Relaxed structures: CoFe

In CoFe, every Co atom was replaced by Ni or Pd. Each began in the structure of CoFe, and the atoms and the lattice relaxed within its symmetry.

PdFe (Pm-3m), held on the lattice of CoFe, spin-polarized, relaxed in PBEsol (VASP):
{"group": "Pm-3m", "cell": {"a": 2.799}, "sites": [["Fe", "1b", 0.5, 0.5, 0.5], ["Pd", "1a", 0, 0, 0]]}
